Crystal record: Na3Sr3AsPSb (P-6)

This crystal was derived from Na3Sr3P2Sb (P-62m) by replacing 50% of the P by As in an ordered pattern.

Method
We optimised the atoms and lattice with plane-wave HSE06 in VASP, keeping the symmetry. For comparison we relaxed it with r2SCAN (VASP) and the machine-learned potential MACE-MPA-0+D3(BJ).

Computing times, on virtual CPUs of a shared Intel Xeon server
Method | k-points | One run
HSE06 (VASP) | 2×2×4 | not given
r2SCAN (VASP) | 4×4×6 | not given
SCAN (GPAW) | 4×4×6 | 3.7 min on 6 CPUs
TASK (GPAW) | 4×4×6 | 3.8 min on 2 CPUs
DD-RSH-CAM (VASP) | 2×2×3 | not given
MACE-MPA-0+D3(BJ) | n/a | under 1 s on 1 CPU
One run is the wall time to compute the 9-atom cell from scratch, at fixed geometry with those k-points, plus any analysis of its bands, orbitals and charges, which differs between methods. One run of DD-RSH-CAM (VASP) leaves out the run for its permittivity. Semilocal runs correct the energies, forces and stresses of HSE06 (VASP) for a coarse k-mesh, and a single run's time leaves them out.

Spin-orbit coupling is left out of the properties listed below, though the crystal holds Sb. The formation energy's elemental references include orthorhombic P. The HSE06 k-mesh is coarse, which can put its gap about 0.05 eV off.

Properties
Property | HSE06 | r2SCAN | MACE-MPA-0+D3(BJ)
Band gap (eV) | 1.47 | 1.35 | n/a
Formation energy (eV/atom) | −0.923 | −1.016 | −0.874
Volume per atom (Å³) | 27.90 | 27.91 | 26.85
Bulk modulus (GPa) | n/a | n/a | 40
Harmonic-mean electron mass (m_e) | 0.171 | 0.218 | n/a
Harmonic-mean hole mass (m_e) | 0.37 | 0.40 | n/a

In HSE06 the gap is direct; the valence edge is mainly Sb p. TASK in the program GPAW disagrees on the band gap, giving 2.21 eV. Local-orbital PBEsol+D3 in the program SIESTA disagrees on the band gap, giving 0.81 eV.

Stability
At 0 K, MACE-MPA-0+D3(BJ) finds no imaginary vibration in a supercell of 72 atoms.

Structure
{"space_group": "P-6 (No. 174)", "abc_angstrom": [7.898, 7.898, 4.648], "angles": [90, 90, 120], "sites": [["Na", "3j", 0.25, 0.2543, 0], ["As", "1e", 0.6667, 0.3333, 0], ["P", "1c", 0.3333, 0.6667, 0], ["Sr", "3k", 0.0033, 0.4313, 0.5], ["Sb", "1b", 0, 0, 0.5]]}